Relaxed structures: Sr3Ti2O7

In Sr3Ti2O7, every Sr atom was replaced by Ca or Ba. Each began in the structure of Sr3Ti2O7, and the atoms and the lattice relaxed within its symmetry.

Sr3Ti2O7 (I4/mmm), relaxed in r2SCAN+D3(BJ)-ATM:
{"group": "I4/mmm", "cell": {"a": 3.893, "c": 20.294}, "sites": [["O", "2b", 0, 0, 0.5], ["O", "4e", 0, 0, 0.3063], ["O", "8g", 0, 0.5, 0.0961], ["Sr", "2a", 0, 0, 0], ["Sr", "4e", 0, 0, 0.1844], ["Ti", "4e", 0, 0, 0.4024]]}

Ca3Ti2O7 (I4/mmm), unstable to distortion according to a learned potential, relaxed in HSE06:
{"group": "I4/mmm", "cell": {"a": 3.836, "c": 19.445}, "sites": [["Ca", "2a", 0, 0, 0], ["Ca", "4e", 0, 0, 0.1853], ["O", "2b", 0, 0, 0.5], ["O", "4e", 0, 0, 0.3008], ["O", "8g", 0, 0.5, 0.0987], ["Ti", "4e", 0, 0, 0.3994]]}

Ca3Ti2O7 (I4/mmm), unstable to distortion according to a learned potential, relaxed in r2SCAN+D3(BJ)-ATM:
{"group": "I4/mmm", "cell": {"a": 3.832, "c": 19.432}, "sites": [["Ca", "2a", 0, 0, 0], ["Ca", "4e", 0, 0, 0.1851], ["O", "2b", 0, 0, 0.5], ["O", "4e", 0, 0, 0.3002], ["O", "8g", 0, 0.5, 0.0986], ["Ti", "4e", 0, 0, 0.3993]]}

Ba3Ti2O7 (I4/mmm), relaxed in PBEsol:
{"group": "I4/mmm", "cell": {"a": 3.978, "c": 21.154}, "sites": [["Ba", "2a", 0, 0, 0], ["Ba", "4e", 0, 0, 0.1833], ["O", "2b", 0, 0, 0.5], ["O", "4e", 0, 0, 0.3132], ["O", "8g", 0, 0.5, 0.0946], ["Ti", "4e", 0, 0, 0.4047]]}

Ba3Ti2O7 (I4/mmm), relaxed in r2SCAN+D3(BJ)-ATM:
{"group": "I4/mmm", "cell": {"a": 3.995, "c": 21.276}, "sites": [["Ba", "2a", 0, 0, 0], ["Ba", "4e", 0, 0, 0.1836], ["O", "2b", 0, 0, 0.5], ["O", "4e", 0, 0, 0.3139], ["O", "8g", 0, 0.5, 0.0945], ["Ti", "4e", 0, 0, 0.4049]]}

Ca3Ti2O7 (I4/mmm), held on the lattice of Sr3Ti2O7, relaxed in HSE06:
{"group": "I4/mmm", "cell": {"a": 3.893, "c": 20.281}, "sites": [["Ca", "2a", 0, 0, 0], ["Ca", "4e", 0, 0, 0.1853], ["O", "2b", 0, 0, 0.5], ["O", "4e", 0, 0, 0.3035], ["O", "8g", 0, 0.5, 0.0988], ["Ti", "4e", 0, 0, 0.3999]]}

Ca3Ti2O7 (I4/mmm), held on the lattice of Sr3Ti2O7, relaxed in PBEsol:
{"group": "I4/mmm", "cell": {"a": 3.886, "c": 20.213}, "sites": [["Ca", "2a", 0, 0, 0], ["Ca", "4e", 0, 0, 0.1855], ["O", "2b", 0, 0, 0.5], ["O", "4e", 0, 0, 0.3023], ["O", "8g", 0, 0.5, 0.0991], ["Ti", "4e", 0, 0, 0.3996]]}

Ca3Ti2O7 (I4/mmm), held on the lattice of Sr3Ti2O7, relaxed in r2SCAN:
{"group": "I4/mmm", "cell": {"a": 3.902, "c": 20.344}, "sites": [["Ca", "2a", 0, 0, 0], ["Ca", "4e", 0, 0, 0.1854], ["O", "2b", 0, 0, 0.5], ["O", "4e", 0, 0, 0.3029], ["O", "8g", 0, 0.5, 0.0989], ["Ti", "4e", 0, 0, 0.3998]]}

Ca3Ti2O7 (I4/mmm), held on the lattice of Sr3Ti2O7, relaxed in r2SCAN+D3(BJ)-ATM:
{"group": "I4/mmm", "cell": {"a": 3.893, "c": 20.294}, "sites": [["Ca", "2a", 0, 0, 0], ["Ca", "4e", 0, 0, 0.1855], ["O", "2b", 0, 0, 0.5], ["O", "4e", 0, 0, 0.3027], ["O", "8g", 0, 0.5, 0.0988], ["Ti", "4e", 0, 0, 0.3999]]}
